Relaxed structures: Sc3Al2N5

The amount of Ti in Sc3Al2N5 was varied, by putting it in place of one Sc atom (site 2 of 2) in cells of 50 and 20 atoms. In each cell the atoms and the lattice relaxed.

Ti substituting for Sc (site 2 of 2) in Sc3Al2N5 (I4/mmm), 6.67% Ti, relaxed in PBEsol (VASP):
{"group": "I4", "cell": {"a": 6.846, "c": 21.547}, "sites": [["Al", "2a", 0, 0, 0.0032], ["Al", "2a", 0, 0, 0.1986], ["Al", "8c", 0.0993, 0.6996, 0.6985], ["Al", "8c", 0.1025, 0.7002, 0.5012], ["N", "2a", 0, 0, 0.1012], ["N", "2a", 0, 0, 0.2951], ["N", "2a", 0, 0, 0.5013], ["N", "2a", 0, 0, 0.7018], ["N", "2a", 0, 0, 0.8983], ["N", "8c", 0.0976, 0.709, 0.795], ["N", "8c", 0.0983, 0.704, 0.0008], ["N", "8c", 0.0993, 0.6984, 0.1995], ["N", "8c", 0.0997, 0.6996, 0.4045], ["N", "8c", 0.0999, 0.7004, 0.6003], ["Sc", "2a", 0, 0, 0.4025], ["Sc", "2a", 0, 0, 0.6004], ["Sc", "8c", 0.0998, 0.7006, 0.902], ["Sc", "8c", 0.0999, 0.6997, 0.1002], ["Sc", "8c", 0.0999, 0.6993, 0.2978], ["Ti", "2a", 0, 0, 0.798]]}

Ti substituting for Sc (site 2 of 2) in Sc3Al2N5 (I4/mmm), 16.7% Ti, relaxed in PBEsol (VASP):
20
Lattice="-3.0467 3.0467 0 -3.0468 -3.0468 0 1.5234 1.5234 10.7356" pbc="T T T"
Al -1.523 -1.523 2.139
N -3.047 0 2.126
N 0 0 2.136
Al -1.523 1.523 2.117
N -1.523 -1.523 4.201
Sc -3.047 0 4.279
Sc 0 0 4.282
N -1.523 1.523 4.288
Sc -1.523 -1.523 6.48
N -3.047 0 6.547
N 0 0 6.548
Ti -1.523 1.523 6.48
N -1.523 1.523 8.533
N -1.523 -1.523 8.595
Al -3.047 0 8.604
Al 0 0 8.607
Sc -1.523 -1.523 10.731
N -3.047 0 10.714
N 0 0 10.701
Sc -1.523 1.523 10.719
